Cubic TaCoSn from first principles

This crystal was built from NbCoSn (F-43m) by replacing Nb by Ta.

How was it computed?
VASP relaxed the cell in PBEsol, with PBE PAW potentials (Co, Sn_d, Ta_pv), a 500 eV cutoff, Gaussian smearing of 0.02 eV. That geometry also served for G0W0@PBE (ABINIT).

Computing times, on virtual CPUs of a shared Intel Xeon server
Method | k-points | One run
PBEsol (VASP) | 8×8×8 | not given
SCAN (GPAW) | 8×8×8 | 95 s on 2 CPUs
HSEsol (VASP) | 5×5×5 | not given
G0W0@PBE (ABINIT) | 4×4×4 | not given
One run is the wall time to compute the 3-atom cell from scratch, at fixed geometry with those k-points, plus any analysis of its bands, orbitals and charges, which differs between methods.

The G0W0@PBE gap is rough, as its k-mesh is coarse. The properties listed below are for a state with no moment on Co. For the thermal conductivity, force constants were fitted to randomly displaced supercells, with k-meshes of their own, for the phonons' Boltzmann equation with three-phonon, four-phonon and isotope scattering. The crystal is perfect, ordered and at its 0 K volume, and conduction by electrons is left out. With PBEsol, half of 51 measured crystals came within a fifth and nine in ten within a factor of 1.7, not counting the softest and most anharmonic, for which no value is given. A learned potential lacks long-range dipole forces, and is typically 10 to 25% from DFT.

Where are the atoms?
The crystal is cubic (F-43m). Its primitive cell in extended XYZ format, in Å:
3
Lattice="0 2.9451 2.9451 2.9451 0 2.9451 2.9451 2.9451 0" pbc="T T T"
Co 4.418 4.418 4.418
Ta 2.945 2.945 2.945
Sn 0 0 0

What does the calculation predict?
Property | Method and value
Band gap (eV) | PBEsol gives 1.05, G0W0@PBE gives 1.27
Formation energy (eV/atom) | PBEsol gives −0.342
Volume per atom (Å³) | PBEsol gives 17.03
Mean lattice thermal conductivity at 300 K (W/(m K)) | PBEsol gives 21.3

In PBEsol the gap is indirect; the valence edge is mainly Co d; the conduction edge is mainly Co d. Local-orbital PBEsol in the program CP2K disagrees on the formation energy, giving −0.176 eV/atom.

What has been measured?
The measured thermal conductivity is 5.7 W/(m K) at 300 K after the electrons' part is taken off (Li et al., 2019; defects lower it, so only the best samples come near a perfect crystal's), while PBEsol gives 21.3 W/(m K). The measured lattice constant a is 5.94 Å (quoted by Zeeshan et al., 2017), while PBEsol gives 5.890 Å. The measured volume per atom is 17.47 Å³ (quoted by Zeeshan et al., 2017), while PBEsol gives 17.03 Å³.

What is known of its stability?
At 0 K, PBEsol finds no imaginary vibration at the zone centre.